Relaxed structures: NbWSe3Te

One point defect at a time was put into NbWSe3Te: Se vacancy (site 2 of 6); Te vacancy (site 2 of 2). The perfect cell has 48 atoms. Its lattice was held, and the atoms relaxed.

NbWSe3Te (P3m1), relaxed in r2SCAN+rVV10:
{"group": "P3m1", "cell": {"a": 3.437, "c": 26.594}, "sites": [["Nb", "1a", 0, 0, 0.3747], ["Nb", "1c", "2/3", "1/3", 0.6191], ["Se", "1a", 0, 0, 0.0705], ["Se", "1a", 0, 0, 0.1923], ["Se", "1a", 0, 0, 0.5563], ["Se", "1a", 0, 0, 0.6821], ["Se", "1c", "2/3", "1/3", 0.3117], ["Se", "1c", "2/3", "1/3", 0.4375], ["Te", "1c", "2/3", "1/3", 0.8055], ["Te", "1c", "2/3", "1/3", 0.9441], ["W", "1a", 0, 0, 0.8749], ["W", "1c", "2/3", "1/3", 0.1314]]}

NbWSe3Te (P3m1), relaxed in rVV10:
{"group": "P3m1", "cell": {"a": 3.486, "c": 26.689}, "sites": [["Nb", "1a", 0, 0, 0.3747], ["Nb", "1c", "2/3", "1/3", 0.6189], ["Se", "1a", 0, 0, 0.0697], ["Se", "1a", 0, 0, 0.1933], ["Se", "1a", 0, 0, 0.5552], ["Se", "1a", 0, 0, 0.6826], ["Se", "1c", "2/3", "1/3", 0.3108], ["Se", "1c", "2/3", "1/3", 0.4383], ["Te", "1c", "2/3", "1/3", 0.8046], ["Te", "1c", "2/3", "1/3", 0.9453], ["W", "1a", 0, 0, 0.875], ["W", "1c", "2/3", "1/3", 0.1315]]}

A neutral Se vacancy (site 2 of 6) in NbWSe3Te (P3m1), 48-atom cell, relaxed in r2SCAN+rVV10:
{"group": "P3m1", "cell": {"a": 6.874, "c": 26.594}, "sites": [["Nb", "1a", 0, 0, 0.3742], ["Nb", "1b", "1/3", "2/3", 0.6188], ["Nb", "3d", 0.3212, 0.1606, 0.6189], ["Nb", "3d", 0.5059, 0.0118, 0.3741], ["Se", "1a", 0, 0, 0.0713], ["Se", "1a", 0, 0, 0.554], ["Se", "1a", 0, 0, 0.6839], ["Se", "1b", "1/3", "2/3", 0.3129], ["Se", "1b", "1/3", "2/3", 0.4349], ["Se", "3d", 0.0024, 0.5012, 0.1924], ["Se", "3d", 0.3311, 0.1655, 0.3105], ["Se", "3d", 0.3314, 0.1657, 0.4374], ["Se", "3d", 0.5008, 0.0017, 0.681], ["Se", "3d", 0.5009, 0.0018, 0.5568], ["Se", "3d", 0.503, 0.0059, 0.0715], ["Te", "1b", "1/3", "2/3", 0.8057], ["Te", "1b", "1/3", "2/3", 0.9444], ["Te", "3d", 0.3333, 0.1666, 0.9443], ["Te", "3d", 0.3335, 0.1668, 0.8058], ["W", "1a", 0, 0, 0.8751], ["W", "1b", "1/3", "2/3", 0.1316], ["W", "3d", 0.0002, 0.5001, 0.8751], ["W", "3d", 0.3253, 0.1627, 0.132]]}

A neutral Se vacancy (site 2 of 6) in NbWSe3Te (P3m1), 48-atom cell, relaxed in rVV10:
{"group": "P3m1", "cell": {"a": 6.973, "c": 26.689}, "sites": [["Nb", "1a", 0, 0, 0.3739], ["Nb", "1b", "1/3", "2/3", 0.6188], ["Nb", "3d", 0.3332, 0.1666, 0.6188], ["Nb", "3d", 0.5005, 0.0009, 0.3739], ["Se", "1a", 0, 0, 0.0699], ["Se", "1a", 0, 0, 0.555], ["Se", "1a", 0, 0, 0.6825], ["Se", "1b", "1/3", "2/3", 0.3101], ["Se", "1b", "1/3", "2/3", 0.4373], ["Se", "3d", 0, 0.5, 0.5551], ["Se", "3d", 0.002, 0.501, 0.1935], ["Se", "3d", 0.3331, 0.1665, 0.3099], ["Se", "3d", 0.3332, 0.1666, 0.4375], ["Se", "3d", 0.5, 0, 0.6825], ["Se", "3d", 0.503, 0.006, 0.0709], ["Te", "1b", "1/3", "2/3", 0.8049], ["Te", "1b", "1/3", "2/3", 0.9457], ["Te", "3d", 0.3333, 0.1666, 0.9457], ["Te", "3d", 0.3333, 0.1667, 0.805], ["W", "1a", 0, 0, 0.8754], ["W", "1b", "1/3", "2/3", 0.1318], ["W", "3d", 0.0002, 0.5001, 0.8754], ["W", "3d", 0.3231, 0.1615, 0.1323]]}

A neutral Te vacancy (site 2 of 2) in NbWSe3Te (P3m1), 48-atom cell, relaxed in r2SCAN+rVV10:
{"group": "P3m1", "cell": {"a": 6.874, "c": 26.594}, "sites": [["Nb", "1a", 0, 0, 0.6195], ["Nb", "1c", "2/3", "1/3", 0.3752], ["Nb", "3d", 0.0122, 0.5061, 0.6198], ["Nb", "3d", 0.1669, 0.3337, 0.3753], ["Se", "1a", 0, 0, 0.3123], ["Se", "1a", 0, 0, 0.438], ["Se", "1c", "2/3", "1/3", 0.0706], ["Se", "1c", "2/3", "1/3", 0.1926], ["Se", "1c", "2/3", "1/3", 0.5592], ["Se", "1c", "2/3", "1/3", 0.681], ["Se", "3d", 0.1654, 0.3308, 0.6833], ["Se", "3d", 0.1657, 0.3314, 0.5565], ["Se", "3d", 0.1666, 0.3331, 0.1925], ["Se", "3d", 0.1671, 0.3341, 0.0708], ["Se", "3d", 0.5, 0, 0.3122], ["Se", "3d", 0.5001, 0.0002, 0.4381], ["Te", "1a", 0, 0, 0.9517], ["Te", "3d", 0.0016, 0.5008, 0.8049], ["Te", "3d", 0.0087, 0.5043, 0.9388], ["W", "1a", 0, 0, 0.1315], ["W", "1c", "2/3", "1/3", 0.8726], ["W", "3d", 0.1444, 0.2887, 0.8732], ["W", "3d", 0.5001, 0.0003, 0.1316]]}

A neutral Te vacancy (site 2 of 2) in NbWSe3Te (P3m1), 48-atom cell, relaxed in rVV10:
{"group": "P3m1", "cell": {"a": 6.973, "c": 26.689}, "sites": [["Nb", "1a", 0, 0, 0.6195], ["Nb", "1c", "2/3", "1/3", 0.3752], ["Nb", "3d", 0.0026, 0.5013, 0.6197], ["Nb", "3d", 0.1667, 0.3334, 0.3753], ["Se", "1a", 0, 0, 0.3114], ["Se", "1a", 0, 0, 0.4389], ["Se", "1c", "2/3", "1/3", 0.0696], ["Se", "1c", "2/3", "1/3", 0.1936], ["Se", "1c", "2/3", "1/3", 0.5567], ["Se", "1c", "2/3", "1/3", 0.6832], ["Se", "3d", 0, 0.5, 0.3114], ["Se", "3d", 0.1662, 0.3324, 0.6837], ["Se", "3d", 0.1666, 0.3331, 0.1935], ["Se", "3d", 0.1666, 0.3332, 0.556], ["Se", "3d", 0.1672, 0.3344, 0.0699], ["Se", "3d", 0.5, 0.0001, 0.4389], ["Te", "1a", 0, 0, 0.9538], ["Te", "3d", 0.0023, 0.5011, 0.8039], ["Te", "3d", 0.0084, 0.5042, 0.9395], ["W", "1a", 0, 0, 0.1315], ["W", "1c", "2/3", "1/3", 0.8724], ["W", "3d", 0.1422, 0.2844, 0.8731], ["W", "3d", 0.5002, 0.0004, 0.1317]]}
